Crystal record: MnFeNi4GaSi (P4mm)

This crystal was modelled from MnFePt4Ga2 (P4/mmm) by replacing Pt by Ni, then making a 2 + 2 superlattice of Ga and Si (001) planes.

How was it computed?
PBEsol: plane-wave DFT, gave the structure
HSE06: hybrid DFT, at the PBEsol geometry
MACE-MPA-0: machine-learned potential, relaxed for itself

Computing times, on virtual CPUs of a shared AMD EPYC server
Method | k-points | One run
PBEsol | 8×8×2 | 3.4 min on 1 CPU
r2SCAN | 8×8×2 | 2.7 min on 2 CPUs
HSE06 | 8×8×2 | 6.3 min on 12 CPUs
HSEsol | 8×8×2 | 3.2 min on 12 CPUs
MACE-MPA-0 | n/a | under 1 s on 1 CPU
PBEsol+DMFT (w2dynamics) | 10×10×4 | not given
One run is the wall time to compute the 16-atom cell from scratch, at fixed geometry with those k-points, plus any analysis of its bands, orbitals and charges, which differs between methods. DMFT's k-points and times are for primitive cells, which can have fewer atoms, and one run covers its bands and all the iterations of its loop.

The formation energy's elemental references include antiferromagnetic fcc Mn. HSE06 tends to make a metal's bands too wide and its moments too large, so a GGA is often nearer to measurement. Bulk MnFeNi4GaSi (2 + 2 superlattice) was computed with parallel spins. At its relaxed geometry under PBEsol, the lower of two antiparallel starts ends about 55 meV per magnetic atom higher, and no other order was tried.

What does the calculation predict?
Property | PBEsol | HSE06 | MACE-MPA-0
Formation energy (eV/atom) | −0.319 | n/a | −0.313
Spin moment per atom (μB) | 0.87 | 1.12 | n/a
Volume per atom (Å³) | 11.16 | n/a | 11.67
Bulk modulus (GPa) | n/a | n/a | 167

It has no band gap in PBEsol, and the states at the Fermi level are mainly Ni d and Fe d. It has none in HSE06 or HSEsol either. Dynamical mean-field theory (PBEsol+DMFT in w2dynamics; U = 6.6 eV and J = 0.82 eV on Fe d; U = 6 eV and J = 0.76 eV on Mn d; U = 8.5 eV and J = 0.93 eV on Ni d) describes the paramagnet at 600 K. Such results depend on U and J. The paramagnet is a bad metal, in which d electrons of Mn and Fe scatter too strongly to form quasiparticles, so it has no mass enhancement. It has unscreened d moments of up to 3.3 μB.

What is known of its stability?
At 0 K, MACE-MPA-0 finds no imaginary vibration in a supercell of 64 atoms.

Where are the atoms?
data_MnFeNi4GaSi
_symmetry_space_group_name_H-M 'P4mm'
_symmetry_Int_Tables_number 99
_cell_length_a 3.64
_cell_length_b 3.64
_cell_length_c 13.472
_cell_angle_alpha 90
_cell_angle_beta 90
_cell_angle_gamma 90
loop_
_atom_site_label
_atom_site_fract_x
_atom_site_fract_y
_atom_site_fract_z
Mn1 0 0 0.0021
Mn2 0 0 0.4974
Fe1 0.5 0.5 0.2523
Fe2 0.5 0.5 0.748
Si1 0 0 0.2527
Ga1 0 0 0.7474
Ga2 0.5 0.5 0.0027
Si2 0.5 0.5 0.4974
Ni1 0 0.5 0.1315
Ni2 0 0.5 0.6195
Ni3 0 0.5 0.3741
Ni4 0 0.5 0.8749